Relaxed structures: HfB2

One point defect at a time was put into HfB2: B vacancy; B interstitial; O interstitial. The perfect cell has 24 atoms. Its lattice was held, and the atoms relaxed.

A neutral B interstitial in HfB2 (P6/mmm), 24-atom cell, relaxed in r2SCAN (VASP):
25
Lattice="0 3.1333 -5.4271 0 3.1333 5.4271 6.9572 0 0" pbc="T T T"
B 5.211 3.134 -3.624
B 1.65 3.03 -3.545
Hf 6.809 4.668 -2.56
B 1.739 3.122 -1.815
B 5.218 3.106 -1.825
B 1.828 1.578 -1.03
B 5.224 1.562 -0.901
B 1.739 4.701 -0.904
B 5.218 4.739 -0.882
Hf 3.627 3.251 -0.105
Hf 0.023 3.087 0.028
Hf 6.942 6.24 0.007
B 2.31 1.868 0.563
B 5.218 1.568 0.905
B 1.733 4.691 0.897
B 5.248 4.715 0.919
B 1.169 1.422 1.336
B 1.739 3.084 1.781
B 5.218 3.123 1.803
Hf 3.456 1.568 2.66
Hf 3.497 4.709 2.667
Hf 6.939 4.664 2.745
B 1.746 3.123 3.614
B 5.188 3.153 3.624
Hf 3.494 3.126 5.401

A neutral B interstitial in HfB2 (P6/mmm), 24-atom cell, relaxed in PBEsol (VASP):
25
Lattice="0 3.126 -5.4143 0 3.126 5.4143 6.8995 0 0" pbc="T T T"
B 5.168 3.126 -3.614
B 1.644 3.024 -3.541
Hf 6.751 4.658 -2.549
B 1.725 3.119 -1.809
B 5.175 3.097 -1.821
B 1.806 1.572 -1.025
B 5.181 1.559 -0.9
B 1.725 4.689 -0.902
B 5.175 4.728 -0.88
Hf 3.598 3.247 -0.106
Hf 0.023 3.081 0.027
Hf 6.886 6.226 0.005
B 2.3 1.861 0.564
B 5.175 1.564 0.903
B 1.72 4.678 0.894
B 5.206 4.703 0.918
B 1.15 1.419 1.329
B 1.725 3.077 1.776
B 5.175 3.117 1.8
Hf 3.427 1.564 2.655
Hf 3.466 4.696 2.663
Hf 6.883 4.654 2.736
B 1.73 3.113 3.604
B 5.143 3.147 3.614
Hf 3.463 3.118 5.389

A neutral O interstitial in HfB2 (P6/mmm), 24-atom cell, relaxed in PBEsol (VASP):
{"group": "P3m1", "cell": {"a": 6.252, "c": 6.899}, "sites": [["B", "1a", 0, 0, 0.2422], ["B", "1a", 0, 0, 0.736], ["B", "1c", "2/3", "1/3", 0.2689], ["B", "1c", "2/3", "1/3", 0.7227], ["B", "3d", 0.0162, 0.5081, 0.2671], ["B", "3d", 0.1664, 0.3327, 0.744], ["B", "3d", 0.1678, 0.3356, 0.2491], ["B", "3d", 0.5011, 0.0023, 0.7457], ["Hf", "1b", "1/3", "2/3", 0.5025], ["Hf", "1b", "1/3", "2/3", 0.9975], ["Hf", "3d", 0.3158, 0.1579, 0.9895], ["Hf", "3d", 0.3323, 0.1662, 0.4936], ["O", "1c", "2/3", "1/3", 0.0635]]}
